Mg3CoSi2O8 (Pmc21)

Mg3CoSi2O8 was derived from Mg3FeSi2O8 (Pmc21) by replacing Fe by Co.

Method
The geometry is from PBEsol (VASP, 520 eV cutoff) under symmetry constraints. Values from the machine-learned potential SevenNet-0 follow a separate relaxation.

Computing times, on virtual CPUs of a shared server
Method | k-points | One run
PBEsol (VASP) | 6×7×3 | 9.2 min on 16 CPUs
LAK (VASP) | 6×7×3 | 50 min on 16 CPUs
SevenNet-0 | n/a | under 1 s on 1 CPU
One run is the wall time to compute the 28-atom cell from scratch, at fixed geometry with those k-points, plus any analysis of its bands, orbitals and charges, which differs between methods.

PBEsol often misses the gap of magnetic compounds like this one. The spins were started parallel, and another order may lie lower.

Structure
data_Mg3CoSi2O8
_symmetry_space_group_name_H-M 'Pmc21'
_symmetry_Int_Tables_number 26
_cell_length_a 5.987
_cell_length_b 4.761
_cell_length_c 10.141
_cell_angle_alpha 90
_cell_angle_beta 90
_cell_angle_gamma 90
loop_
_atom_site_label
_atom_site_fract_x
_atom_site_fract_y
_atom_site_fract_z
O1 0.2794 0.5254 0.3362
O2 0.2175 0.0298 0.1645
O3 0.5 0.0164 0.4097
O4 0 0.5239 0.0914
O5 0.5 0.4747 0.0536
O6 0 0.0309 0.9462
Mg1 0 0.7425 0.2762
Mg2 0.2509 0.2464 0.4998
Si1 0.5 0.6748 0.4043
Si2 0 0.1829 0.0941
Co1 0.5 0.2405 0.2234

Properties
Method | Formation energy (eV/atom) | Spin moment per atom (μB) | Volume per atom (Å³) | Bulk modulus (GPa)
PBEsol | −2.563 | 0.21 | 10.32 | n/a
SevenNet-0 | n/a | n/a | 10.76 | 113

It has no band gap in PBEsol, and the states at the Fermi level are mainly Co d. PBEsol in the program GPAW has no result, as it didn't converge within the allowed steps.

Stability
At 0 K, SevenNet-0 finds no imaginary vibration in a supercell of 56 atoms.